Relaxed structures: GdLaO2

In GdLaO2, a fraction x of the O atoms was replaced by N. Every composition used one cell of 8 atoms with 4 of these sites, and the atoms and the lattice relaxed.

GdLaO2 (C2/m), spin-polarized, relaxed in PBEsol (our DFT code):
{"group": "C2/m", "cell": {"a": 6.045, "b": 3.484, "c": 6.151, "beta": 109.11}, "sites": [["Gd", "2d", 0, 0.5, 0.5], ["La", "2a", 0, 0, 0], ["O", "4i", 0.2391, 0, 0.7172]]}

GdLaO2 (C2/m), spin-polarized, relaxed in optPBE-vdW (VASP):
{"group": "C2/m", "cell": {"a": 6.141, "b": 3.54, "c": 6.285, "beta": 109.0}, "sites": [["Gd", "2d", 0, 0.5, 0.5], ["La", "2a", 0, 0, 0], ["O", "4i", 0.2379, 0, 0.7135]]}

GdLaO2 (C2/m), spin-polarized, relaxed in r2SCAN (our DFT code):
{"group": "C2/m", "cell": {"a": 6.076, "b": 3.505, "c": 6.318, "beta": 108.68}, "sites": [["Gd", "2d", 0, 0.5, 0.5], ["La", "2a", 0, 0, 0], ["O", "4i", 0.2348, 0, 0.7044]]}

GdLaO2 (C2/m), spin-polarized, relaxed in HSE06 (our DFT code):
{"group": "C2/m", "cell": {"a": 6.065, "b": 3.498, "c": 6.32, "beta": 108.59}, "sites": [["Gd", "2d", 0, 0.5, 0.5], ["La", "2a", 0, 0, 0], ["O", "4i", 0.2339, 0, 0.7023]]}

Gd2La2O3N (Pm), spin-polarized, relaxed in r2SCAN (our DFT code):
{"group": "Pm", "cell": {"a": 6.103, "b": 3.526, "c": 6.291, "beta": 108.83}, "sites": [["Gd", "1a", 0.5037, 0, 0.496], ["Gd", "1b", 0.9942, 0.5, 0.4953], ["La", "1a", 0.0005, 0, 0.0036], ["La", "1b", 0.5013, 0.5, 0.0045], ["N", "1a", 0.7596, 0, 0.2794], ["O", "1a", 0.242, 0, 0.715], ["O", "1b", 0.2629, 0.5, 0.2884], ["O", "1b", 0.7359, 0.5, 0.7178]]}

Gd2La2O3N (Pm), spin-polarized, relaxed in HSE06 (our DFT code):
{"group": "Pm", "cell": {"a": 6.089, "b": 3.528, "c": 6.266, "beta": 108.92}, "sites": [["Gd", "1a", 0.5036, 0, 0.4955], ["Gd", "1b", 0.9937, 0.5, 0.4939], ["La", "1a", 0, 0, 0.0043], ["La", "1b", 0.5023, 0.5, 0.0053], ["N", "1a", 0.7588, 0, 0.2786], ["O", "1a", 0.2425, 0, 0.7161], ["O", "1b", 0.2628, 0.5, 0.2881], ["O", "1b", 0.7363, 0.5, 0.7183]]}

GdLaON (P2/m), spin-polarized, relaxed in r2SCAN (our DFT code):
{"group": "P2/m", "cell": {"a": 6.149, "b": 3.569, "c": 6.262, "beta": 108.84}, "sites": [["Gd", "1f", 0, 0.5, 0.5], ["Gd", "1g", 0.5, 0, 0.5], ["La", "1a", 0, 0, 0], ["La", "1e", 0.5, 0.5, 0], ["N", "2m", 0.2445, 0, 0.7297], ["O", "2n", 0.2619, 0.5, 0.2773]]}

GdLaON (P2/m), spin-polarized, relaxed in HSE06 (our DFT code):
{"group": "P2/m", "cell": {"a": 6.144, "b": 3.553, "c": 6.261, "beta": 108.82}, "sites": [["Gd", "1f", 0, 0.5, 0.5], ["Gd", "1g", 0.5, 0, 0.5], ["La", "1a", 0, 0, 0], ["La", "1e", 0.5, 0.5, 0], ["N", "2m", 0.2451, 0, 0.7307], ["O", "2n", 0.263, 0.5, 0.2776]]}

Gd2La2ON3 (Pm), spin-polarized, relaxed in r2SCAN (our DFT code):
{"group": "Pm", "cell": {"a": 6.225, "b": 3.594, "c": 6.279, "beta": 109.21}, "sites": [["Gd", "1a", 0.4942, 0, 0.4946], ["Gd", "1b", 0.0027, 0.5, 0.4993], ["La", "1a", 0.0033, 0, 0.0048], ["La", "1b", 0.5004, 0.5, 0.002], ["N", "1a", 0.246, 0, 0.7372], ["N", "1a", 0.7556, 0, 0.2678], ["N", "1b", 0.2551, 0.5, 0.2645], ["O", "1b", 0.7427, 0.5, 0.7297]]}

Gd2La2ON3 (Pm), spin-polarized, relaxed in HSE06 (our DFT code):
{"group": "Pm", "cell": {"a": 6.216, "b": 3.594, "c": 6.259, "beta": 109.23}, "sites": [["Gd", "1a", 0.4939, 0, 0.4943], ["Gd", "1b", 0.0027, 0.5, 0.4991], ["La", "1a", 0.0038, 0, 0.0051], ["La", "1b", 0.5001, 0.5, 0.0021], ["N", "1a", 0.2465, 0, 0.7386], ["N", "1a", 0.7549, 0, 0.2661], ["N", "1b", 0.2545, 0.5, 0.263], ["O", "1b", 0.7435, 0.5, 0.7317]]}

GdLaN2 (R-3m), spin-polarized, relaxed in PBEsol (our DFT code):
{"group": "R-3m", "cell": {"a": 3.591, "c": 17.702}, "sites": [["Gd", "3b", 0, 0, 0.5], ["La", "3a", 0, 0, 0], ["N", "6c", 0, 0, 0.2455]]}

GdLaN2 (R-3m), spin-polarized, relaxed in r2SCAN (our DFT code):
{"group": "R-3m", "cell": {"a": 3.628, "c": 17.871}, "sites": [["Gd", "3b", 0, 0, 0.5], ["La", "3a", 0, 0, 0], ["N", "6c", 0, 0, 0.2458]]}

GdLaN2 (R-3m), spin-polarized, relaxed in HSE06 (our DFT code):
{"group": "R-3m", "cell": {"a": 3.625, "c": 17.828}, "sites": [["Gd", "3b", 0, 0, 0.5], ["La", "3a", 0, 0, 0], ["N", "6c", 0, 0, 0.2464]]}
